Cubic PdCu4In from first principles

PdCu4In was built from AgCu4In (F-43m) by replacing Ag by Pd.

We optimised the atoms and lattice with plane-wave r2SCAN, keeping the symmetry. For comparison we relaxed it with PBEsol and the machine-learned potential SevenNet-0.

Computing times, on virtual CPUs of a shared AMD EPYC server
Method | k-points | One run
r2SCAN | 10×10×10 | 39 s on 1 CPU
PBEsol | 10×10×10 | 33 s on 1 CPU
SevenNet-0 | n/a | under 1 s on 1 CPU
One run is the wall time to compute the 6-atom cell from scratch, at fixed geometry with those k-points, plus any analysis of its bands, orbitals and charges, which differs between methods.

The plasma energy is the unscreened one, from the bands' slopes on the Fermi surface, which was sampled on a fine grid of its own, and not on the k-mesh. It is not the plasmon's energy, which is shifted by transitions between bands. Among metals that have been measured, Drude fits to optical data mostly come within 10% of such values for simple and noble metals. They are up to about 40% lower for transition metals and their compounds, and lower still for strongly correlated ones. The resistivity is only the part that phonons cause in a perfect, ordered crystal, by the Boltzmann equation with harmonic phonons and no thermal expansion. In tests, half of 74 compounds measured 1.1 to 2 times r2SCAN's value, or 1.2 to 2.1 times PBEsol's, in part from their defects. A quarter measured more, carbides often several times as much, and a few about a third less than was computed.

The crystal is cubic, F-43m (No. 216), with a = 6.870 Å. Its sites are Cu 16e (0.125, 0.125, 0.625); Pd 4a (0, 0, 0); In 4c (1/4, 1/4, 1/4).

Formation energy (eV/atom): r2SCAN gives −0.113, PBEsol gives −0.099, SevenNet-0 gives −0.094
Volume per atom (Å³): r2SCAN gives 13.51, PBEsol gives 13.31, SevenNet-0 gives 13.93
Resistivity from phonons at 300 K (mean over directions), in μΩ cm: r2SCAN gives 14.93, PBEsol gives 14.08
Drude plasma energy (mean over directions), in eV: r2SCAN gives 5.23, PBEsol gives 5.08

It has no band gap in r2SCAN.

At 0 K, r2SCAN finds no imaginary vibration in a supercell of 162 atoms.